Relaxed structures: HfTi4MoN6

One point defect at a time was put into HfTi4MoN6: N vacancy (next to 2 Hf and 4 Ti); Hf-on-Ti antisite (site 2 of 2); O interstitial. The perfect cell has 36 atoms. Its lattice was held, and the atoms relaxed.

A neutral N vacancy (next to 2 Hf and 4 Ti) in HfTi4MoN6 (C2/m), 36-atom cell, relaxed in r2SCAN:
35
Lattice="5.0445 -4.5467 0.0023 -5.0445 -4.5467 -0.0023 3.6651 0 -7.8353" pbc="T T T"
Hf 3.685 -6.081 -7.817
Hf 3.685 -3.012 -7.817
N 0.049 -6.067 -7.148
N 5.09 -4.547 -7.136
N 0.049 -3.026 -7.148
Ti 1.343 -7.591 -6.425
Ti 1.317 -4.547 -6.401
Ti 1.343 -1.503 -6.425
N 2.724 -6.083 -5.878
N -2.285 -4.547 -5.885
N 2.724 -3.011 -5.878
Ti 4.047 -7.575 -5.171
Ti 3.951 -4.547 -5.174
Ti 4.047 -1.518 -5.171
N 5.381 -6.024 -4.618
N 0.44 -4.547 -4.582
N 5.381 -3.07 -4.618
Mo 1.835 -6.169 -3.916
Mo 6.86 -4.547 -3.932
Mo 1.835 -2.924 -3.916
N 3.239 -4.547 -3.254
N -1.731 -6.022 -3.202
N -1.731 -3.071 -3.202
Ti -0.329 -7.592 -2.661
Ti -0.314 -4.547 -2.719
Ti -0.329 -1.501 -2.661
N 0.924 -6.054 -1.955
N 0.924 -3.039 -1.955
N -4.084 -4.547 -1.947
Ti 2.267 -7.514 -1.419
Ti 2.334 -4.547 -1.404
Ti 2.267 -1.579 -1.419
N 3.628 -6.071 -0.699
N 3.628 -3.022 -0.699
Hf 5.045 -4.547 -0.008

A neutral N vacancy (next to 2 Hf and 4 Ti) in HfTi4MoN6 (C2/m), 36-atom cell, relaxed in PBEsol:
35
Lattice="5.0094 -4.5202 -0.001 -5.0094 -4.5202 0.001 3.6447 0 -7.7692" pbc="T T T"
Hf 3.667 -6.048 -7.749
Hf 3.667 -2.992 -7.749
N 0.067 -6.03 -7.089
N 5.069 -4.52 -7.074
N 0.067 -3.01 -7.089
Ti 1.351 -7.545 -6.387
Ti 1.351 -1.496 -6.387
Ti 1.318 -4.52 -6.346
N 2.716 -6.045 -5.816
N -2.259 -4.52 -5.814
N 2.716 -2.995 -5.816
Ti 4.051 -7.529 -5.14
Ti 3.96 -4.52 -5.147
Ti 4.051 -1.512 -5.14
N 5.371 -5.992 -4.568
N 5.371 -3.048 -4.568
N 0.448 -4.52 -4.539
Mo 1.826 -6.11 -3.881
Mo 6.812 -4.52 -3.898
Mo 1.826 -2.931 -3.881
N -1.739 -5.992 -3.185
N 3.214 -4.52 -3.231
N -1.739 -3.048 -3.185
Ti -0.33 -4.52 -2.698
Ti -0.358 -7.546 -2.628
Ti -0.358 -1.495 -2.628
N 0.909 -6.021 -1.949
N -4.064 -4.52 -1.94
N 0.909 -3.02 -1.949
Ti 2.238 -7.469 -1.396
Ti 2.298 -4.52 -1.375
Ti 2.238 -1.572 -1.396
N 3.588 -6.037 -0.694
N 3.588 -3.004 -0.694
Hf 5.01 -4.52 -0.01

A neutral Hf-on-Ti antisite (site 2 of 2) in HfTi4MoN6 (C2/m), 36-atom cell, relaxed in r2SCAN:
36
Lattice="5.0445 -4.5467 0.0023 -5.0445 -4.5467 -0.0023 3.6651 0 -7.8353" pbc="T T T"
N 5.091 -4.547 -7.168
N 0.038 -6.067 -7.148
N 0.038 -3.027 -7.148
Ti 1.374 -7.562 -6.461
Ti 1.374 -1.531 -6.461
Ti 1.32 -4.547 -6.45
N 2.735 -6.06 -5.888
N 7.761 -4.547 -5.896
N 2.735 -3.033 -5.888
Ti 3.974 -7.618 -5.168
Hf 4.122 -4.547 -5.152
Ti 3.974 -1.475 -5.168
N 0.44 -7.485 -4.578
N 0.307 -4.547 -4.627
N 0.44 -1.608 -4.578
Mo 1.807 -5.925 -3.909
Mo -3.175 -4.547 -3.912
Mo 1.807 -3.168 -3.909
N 3.251 -7.509 -3.244
N 3.341 -4.547 -3.161
N 3.251 -1.585 -3.244
Ti -0.44 -4.547 -2.684
Ti -0.326 -7.561 -2.626
Ti -0.326 -1.532 -2.626
N 0.92 -6.027 -1.955
N -4.105 -4.547 -1.958
N 0.92 -3.066 -1.955
Ti 2.319 -7.591 -1.402
Ti 2.327 -4.547 -1.398
Ti 2.319 -1.503 -1.402
N 3.62 -6.067 -0.689
N -1.421 -4.547 -0.7
N 3.62 -3.027 -0.689
Hf -0.003 -6.071 -0.019
Hf -5.039 -4.547 -0.007
Hf -0.003 -3.022 -0.019

A neutral Hf-on-Ti antisite (site 2 of 2) in HfTi4MoN6 (C2/m), 36-atom cell, relaxed in PBEsol:
36
Lattice="5.0094 -4.5202 -0.001 -5.0094 -4.5202 0.001 3.6447 0 -7.7692" pbc="T T T"
N 0.054 -6.031 -7.083
N 5.076 -4.52 -7.116
N 0.054 -3.009 -7.083
Ti 1.376 -7.523 -6.416
Ti 1.327 -4.52 -6.407
Ti 1.376 -1.517 -6.416
N 2.72 -6.03 -5.827
N 7.721 -4.52 -5.834
N 2.72 -3.01 -5.827
Ti 3.98 -7.57 -5.138
Hf 4.111 -4.52 -5.118
Ti 3.98 -1.471 -5.138
N 0.33 -4.52 -4.577
N 0.459 -7.443 -4.528
N 0.459 -1.598 -4.528
Mo 1.804 -5.902 -3.875
Mo -3.152 -4.52 -3.873
Mo 1.804 -3.138 -3.875
N 3.217 -7.472 -3.226
N 3.217 -1.569 -3.226
N 3.304 -4.52 -3.139
Ti -0.449 -4.52 -2.651
Ti -0.352 -7.518 -2.597
Ti -0.352 -1.522 -2.597
N 0.909 -5.994 -1.952
N 0.909 -3.046 -1.952
N -4.084 -4.52 -1.95
Ti 2.291 -7.543 -1.38
Ti 2.298 -4.52 -1.371
Ti 2.291 -1.497 -1.38
N 3.582 -6.032 -0.688
N -1.425 -4.52 -0.694
N 3.582 -3.009 -0.688
Hf -0.004 -6.035 -0.018
Hf -5.006 -4.52 -0.004
Hf -0.004 -3.005 -0.018

A neutral O interstitial in HfTi4MoN6 (C2/m), 36-atom cell, relaxed in r2SCAN:
37
Lattice="5.0445 -4.5467 0.0023 -5.0445 -4.5467 -0.0023 3.6651 0 -7.8353" pbc="T T T"
Hf -1.369 -4.547 -7.814
N 0.016 -6.084 -7.101
N 0.016 -3.009 -7.101
N 5.117 -4.547 -6.929
Ti 1.341 -7.573 -6.37
Ti 1.325 -4.547 -6.413
Ti 1.341 -1.52 -6.37
N 2.75 -6.061 -5.94
N -2.289 -4.547 -5.859
N 2.75 -3.032 -5.94
Ti 4.016 -7.527 -5.166
Ti 3.942 -4.547 -5.178
Ti 4.016 -1.566 -5.166
N 5.398 -6.037 -4.59
N 5.398 -3.056 -4.59
N 0.457 -4.547 -4.544
Mo 1.935 -6.203 -3.96
Mo 1.935 -2.89 -3.96
Mo 6.833 -4.547 -3.91
N -1.724 -5.997 -3.197
N 3.183 -4.547 -3.241
N -1.724 -3.096 -3.197
Ti -0.459 -4.547 -2.816
Ti 4.62 -6.018 -2.688
Ti 4.62 -3.076 -2.688
N 0.992 -6.475 -2.096
N 0.992 -2.618 -2.096
N -4.139 -4.547 -1.927
Ti -2.684 -6.031 -1.355
Ti 2.428 -4.547 -1.367
Ti -2.684 -3.062 -1.355
O 0.543 -4.547 -1.233
N 3.622 -6.056 -0.689
N 3.622 -3.037 -0.689
N -1.627 -4.547 -0.493
Hf 0.018 -6.064 -0.025
Hf 0.018 -3.029 -0.025

A neutral O interstitial in HfTi4MoN6 (C2/m), 36-atom cell, relaxed in PBEsol:
37
Lattice="5.0094 -4.5202 -0.001 -5.0094 -4.5202 0.001 3.6447 0 -7.7692" pbc="T T T"
Hf -1.347 -4.52 -7.742
N 0.044 -6.045 -7.043
N 0.044 -2.996 -7.043
N 5.102 -4.52 -6.879
Ti 1.334 -4.52 -6.359
Ti 1.354 -7.531 -6.342
Ti 1.354 -1.51 -6.342
N 2.748 -6.031 -5.872
N 2.748 -3.01 -5.872
N -2.261 -4.52 -5.788
Ti 4.035 -7.493 -5.13
Ti 3.948 -4.52 -5.128
Ti 4.035 -1.547 -5.13
N 5.379 -6 -4.548
N 0.46 -4.52 -4.497
N 5.379 -3.041 -4.548
Mo 1.904 -6.139 -3.927
Mo 6.783 -4.52 -3.878
Mo 1.904 -2.901 -3.927
N -1.742 -5.974 -3.191
N 3.146 -4.52 -3.219
N -1.742 -3.067 -3.191
Ti -0.483 -4.52 -2.773
Ti 4.554 -5.981 -2.651
Ti 4.554 -3.059 -2.651
N 0.969 -6.422 -2.091
N 0.969 -2.619 -2.091
N 5.903 -4.52 -1.926
Ti -2.679 -5.993 -1.334
Ti 2.41 -4.52 -1.339
Ti -2.679 -3.047 -1.334
O 0.543 -4.52 -1.22
N 3.587 -6.021 -0.679
N 3.587 -3.02 -0.679
N -1.606 -4.52 -0.512
Hf 0.017 -6.035 -0.018
Hf 0.017 -3.006 -0.018
